Relaxed structures: AlSb

In AlSb, one Al atom in 16 was replaced by Zn, Ga or In. All runs used one cell of 32 atoms, in which the atoms and the lattice relaxed.

Zn substituting for Al in AlSb (F-43m), 1 in 16, relaxed in PBEsol (VASP):
{"group": "I-43m", "cell": {"a": 12.317}, "sites": [["Al", "6b", 0, 0, 0.5], ["Al", "24g", 0.0019, 0.2491, 0.2491], ["Sb", "8c", 0.1226, 0.1226, 0.1226], ["Sb", "24g", 0.1248, 0.1248, 0.6257], ["Zn", "2a", 0, 0, 0]]}

Ga substituting for Al in AlSb (F-43m), 1 in 16, relaxed in PBEsol (VASP):
{"group": "I-43m", "cell": {"a": 12.331}, "sites": [["Al", "6b", 0, 0, 0.5], ["Al", "24g", 0.0001, 0.2497, 0.7503], ["Ga", "2a", 0, 0, 0], ["Sb", "8c", 0.1243, 0.1243, 0.1243], ["Sb", "24g", 0.1249, 0.3748, 0.3748]]}

In substituting for Al in AlSb (F-43m), 1 in 16, relaxed in PBEsol (VASP):
{"group": "I-43m", "cell": {"a": 12.378}, "sites": [["Al", "6b", 0, 0, 0.5], ["Al", "24g", 0, 0.2515, 0.2515], ["In", "2a", 0, 0, 0], ["Sb", "8c", 0.1304, 0.1304, 0.1304], ["Sb", "24g", 0.1242, 0.1242, 0.6253]]}
